Crystal record: Mn2Fe3Al4 (P-3m1)

The starting structure is a calculated one from the Alexandria database (agm005668159).

Structure relaxed by PBEsol in the program VASP. Also run on that structure: mBEEF (VASP). Relaxed separately: the machine-learned potential MACE-MPA-0.

Computing times, on virtual CPUs of a shared AMD EPYC server
Method | k-points | One run
PBEsol (VASP) | 9×9×4 | not given
mBEEF (VASP) | 9×9×4 | not given
r2SCAN (Quantum ESPRESSO) | 9×9×4 | 6.8 min on 16 CPUs
HSE06 (VASP) | 8×8×4 | not given
MACE-MPA-0 | n/a | under 1 s on 1 CPU
PBEsol+DMFT (w2dynamics) | 12×12×6 | not given
One run is the wall time to compute the 9-atom cell from scratch, at fixed geometry with those k-points, plus any analysis of its bands, orbitals and charges, which differs between methods. HSE06 (VASP) takes its exact exchange from every second k-point along each axis. DMFT's k-points and times are for primitive cells, which can have fewer atoms, and one run covers its bands and all the iterations of its loop.

The formation energy's elemental references include antiferromagnetic fcc Mn. mBEEF is a meta-GGA that was fitted to molecules, solids and adsorption together. The spins were started parallel, and another order may lie lower. The k-mesh alone can make changes of about 3% in the density of states, so its trend here is hardly resolved.

The crystal is trigonal (P-3m1). Its primitive cell in fractional coordinates:
a, b, c = 4.077, 4.077, 7.407 Å; α, β, γ = 90°, 90°, 120°
Al 0 0 0.326
Al 0 0 0.674
Al 0.3333 0.6667 0.8948
Al 0.6667 0.3333 0.1052
Mn 0.3333 0.6667 0.2363
Mn 0.6667 0.3333 0.7637
Fe 0 0 0
Fe 0.3333 0.6667 0.551
Fe 0.6667 0.3333 0.449

Formation energy (eV/atom): PBEsol gives −0.234, MACE-MPA-0 gives −0.273
Spin moment per atom (μB): PBEsol gives 0.71, mBEEF gives 1.33
Volume per atom (Å³): PBEsol gives 11.84, MACE-MPA-0 gives 12.31
Bulk modulus (GPa): MACE-MPA-0 gives 129

It has no band gap in PBEsol, and the states at the Fermi level are mainly Fe d and Mn d. Local-orbital LDA in the program CP2K has no result, as it didn't converge within the allowed steps. The hybrid HISS in our DFT code has no result, as its electronic state failed the program's own checks. Dynamical mean-field theory (PBEsol+DMFT in w2dynamics; U = 6.6 eV and J = 0.82 eV on Fe d; U = 6 eV and J = 0.76 eV on Mn d) describes the paramagnet at 600 K. Such results depend on U and J. The paramagnet is a metal whose quasiparticles are damped, so its mass enhancement is rough. It has a mass enhancement of 3.4 and unscreened d moments of up to 1.9 μB.

At 0 K, PBEsol in our DFT code finds no imaginary vibration at the zone centre.